Relaxed structures: V6CrRu5

In V6CrRu5, a fraction x of the Ru atoms was replaced by Os. Every composition used one cell of 12 atoms with 5 of these sites, and the atoms and the lattice relaxed.

V6CrRu5 (Immm), relaxed in PBEsol (our DFT code):
{"group": "Immm", "cell": {"a": 4.167, "b": 5.924, "c": 12.534}, "sites": [["Cr", "2b", 0, 0.5, 0.5], ["Ru", "2c", 0, 0, 0.5], ["Ru", "4i", 0, 0, 0.1715], ["Ru", "4j", 0, 0.5, 0.1664], ["V", "4g", 0, 0.2372, 0], ["V", "8l", 0, 0.2581, 0.3397]]}

V6CrRu5 (Immm), relaxed in vdW-DF3-opt2 (Quantum ESPRESSO):
{"group": "Immm", "cell": {"a": 4.184, "b": 5.952, "c": 12.595}, "sites": [["Cr", "2b", 0, 0.5, 0.5], ["Ru", "2c", 0, 0, 0.5], ["Ru", "4i", 0, 0, 0.1718], ["Ru", "4j", 0, 0.5, 0.1664], ["V", "4g", 0, 0.2367, 0], ["V", "8l", 0, 0.2582, 0.3399]]}

V6CrRu5 (Immm), relaxed in r2SCAN+rVV10 (our DFT code):
{"group": "Immm", "cell": {"a": 4.18, "b": 5.939, "c": 12.576}, "sites": [["Cr", "2b", 0, 0.5, 0.5], ["Ru", "2c", 0, 0, 0.5], ["Ru", "4i", 0, 0, 0.1706], ["Ru", "4j", 0, 0.5, 0.1668], ["V", "4g", 0, 0.2387, 0], ["V", "8l", 0, 0.2572, 0.3391]]}

V6CrRu5 (Immm), relaxed in HSE06 (our DFT code):
{"group": "Immm", "cell": {"a": 4.154, "b": 5.927, "c": 12.555}, "sites": [["Cr", "2b", 0, 0.5, 0.5], ["Ru", "2c", 0, 0, 0.5], ["Ru", "4i", 0, 0, 0.1709], ["Ru", "4j", 0, 0.5, 0.167], ["V", "4g", 0, 0.2354, 0], ["V", "8l", 0, 0.2578, 0.34]]}

V6CrOsRu4 (Immm), relaxed in r2SCAN+rVV10 (our DFT code):
{"group": "Immm", "cell": {"a": 4.182, "b": 5.94, "c": 12.612}, "sites": [["Cr", "2b", 0, 0.5, 0.5], ["Os", "2c", 0, 0, 0.5], ["Ru", "4i", 0, 0, 0.1706], ["Ru", "4j", 0, 0.5, 0.1675], ["V", "4g", 0, 0.2399, 0], ["V", "8l", 0, 0.2568, 0.339]]}

V6CrOsRu4 (Immm), relaxed in HSE06 (our DFT code):
{"group": "Immm", "cell": {"a": 4.155, "b": 5.931, "c": 12.6}, "sites": [["Cr", "2b", 0, 0.5, 0.5], ["Os", "2c", 0, 0, 0.5], ["Ru", "4i", 0, 0, 0.171], ["Ru", "4j", 0, 0.5, 0.1678], ["V", "4g", 0, 0.2384, 0], ["V", "8l", 0, 0.2577, 0.3398]]}

V6CrOs3Ru2 (Immm), relaxed in PBEsol (our DFT code):
{"group": "Immm", "cell": {"a": 4.183, "b": 5.942, "c": 12.579}, "sites": [["Cr", "2b", 0, 0.5, 0.5], ["Os", "2c", 0, 0, 0.5], ["Os", "4i", 0, 0, 0.1697], ["Ru", "4j", 0, 0.5, 0.1671], ["V", "4g", 0, 0.2394, 0], ["V", "8l", 0, 0.2568, 0.3389]]}

V6CrOs3Ru2 (Immm), relaxed in vdW-DF3-opt2 (Quantum ESPRESSO):
{"group": "Immm", "cell": {"a": 4.201, "b": 5.969, "c": 12.639}, "sites": [["Cr", "2b", 0, 0.5, 0.5], ["Os", "2c", 0, 0, 0.5], ["Os", "4i", 0, 0, 0.1697], ["Ru", "4j", 0, 0.5, 0.1673], ["V", "4g", 0, 0.2392, 0], ["V", "8l", 0, 0.2568, 0.339]]}

V6CrOs3Ru2 (Immm), relaxed in r2SCAN+rVV10 (our DFT code):
{"group": "Immm", "cell": {"a": 4.195, "b": 5.957, "c": 12.617}, "sites": [["Cr", "2b", 0, 0.5, 0.5], ["Os", "2c", 0, 0, 0.5], ["Os", "4i", 0, 0, 0.1691], ["Ru", "4j", 0, 0.5, 0.1672], ["V", "4g", 0, 0.2404, 0], ["V", "8l", 0, 0.256, 0.3383]]}

V6CrOs3Ru2 (Immm), relaxed in HSE06 (our DFT code):
{"group": "Immm", "cell": {"a": 4.179, "b": 5.946, "c": 12.589}, "sites": [["Cr", "2b", 0, 0.5, 0.5], ["Os", "2c", 0, 0, 0.5], ["Os", "4i", 0, 0, 0.1693], ["Ru", "4j", 0, 0.5, 0.1674], ["V", "4g", 0, 0.2396, 0], ["V", "8l", 0, 0.2569, 0.3389]]}

V6CrOs4Ru (Imm2), relaxed in PBEsol (our DFT code):
{"group": "Imm2", "cell": {"a": 4.189, "b": 5.948, "c": 12.586}, "sites": [["Cr", "2b", 0, 0.5, 0.4999], ["Os", "2a", 0, 0, 0.1693], ["Os", "2a", 0, 0, 0.5005], ["Os", "2a", 0, 0, 0.8298], ["Os", "2b", 0, 0.5, 0.8334], ["Ru", "2b", 0, 0.5, 0.1667], ["V", "4d", 0, 0.2391, 0], ["V", "4d", 0, 0.2567, 0.3388], ["V", "4d", 0, 0.257, 0.6614]]}

V6CrOs4Ru (Imm2), relaxed in r2SCAN+rVV10 (our DFT code):
{"group": "Imm2", "cell": {"a": 4.2, "b": 5.962, "c": 12.625}, "sites": [["Cr", "2b", 0, 0.5, 0.5], ["Os", "2a", 0, 0, 0.1686], ["Os", "2a", 0, 0, 0.5005], ["Os", "2a", 0, 0, 0.8305], ["Os", "2b", 0, 0.5, 0.8333], ["Ru", "2b", 0, 0.5, 0.1667], ["V", "4d", 0, 0.2403, 0], ["V", "4d", 0, 0.2559, 0.3382], ["V", "4d", 0, 0.2562, 0.662]]}

V6CrOs4Ru (Imm2), relaxed in HSE06 (our DFT code):
{"group": "Imm2", "cell": {"a": 4.188, "b": 5.946, "c": 12.602}, "sites": [["Cr", "2b", 0, 0.5, 0.4998], ["Os", "2a", 0, 0, 0.1685], ["Os", "2a", 0, 0, 0.5004], ["Os", "2a", 0, 0, 0.8302], ["Os", "2b", 0, 0.5, 0.833], ["Ru", "2b", 0, 0.5, 0.1666], ["V", "4d", 0, 0.2394, 0.0002], ["V", "4d", 0, 0.2565, 0.6618], ["V", "4d", 0, 0.2566, 0.3388]]}

V6CrOs5 (Immm), relaxed in PBEsol (our DFT code):
{"group": "Immm", "cell": {"a": 4.194, "b": 5.953, "c": 12.596}, "sites": [["Cr", "2b", 0, 0.5, 0.5], ["Os", "2c", 0, 0, 0.5], ["Os", "4i", 0, 0, 0.1697], ["Os", "4j", 0, 0.5, 0.1663], ["V", "4g", 0, 0.239, 0], ["V", "8l", 0, 0.2569, 0.3385]]}

V6CrOs5 (Immm), relaxed in r2SCAN+rVV10 (our DFT code):
{"group": "Immm", "cell": {"a": 4.206, "b": 5.965, "c": 12.635}, "sites": [["Cr", "2b", 0, 0.5, 0.5], ["Os", "2c", 0, 0, 0.5], ["Os", "4i", 0, 0, 0.1689], ["Os", "4j", 0, 0.5, 0.1664], ["V", "4g", 0, 0.2403, 0], ["V", "8l", 0, 0.2559, 0.3378]]}

V6CrOs5 (Immm), relaxed in HSE06 (our DFT code):
{"group": "Immm", "cell": {"a": 4.198, "b": 5.947, "c": 12.611}, "sites": [["Cr", "2b", 0, 0.5, 0.5], ["Os", "2c", 0, 0, 0.5], ["Os", "4i", 0, 0, 0.1686], ["Os", "4j", 0, 0.5, 0.1664], ["V", "4g", 0, 0.2395, 0], ["V", "8l", 0, 0.2562, 0.338]]}
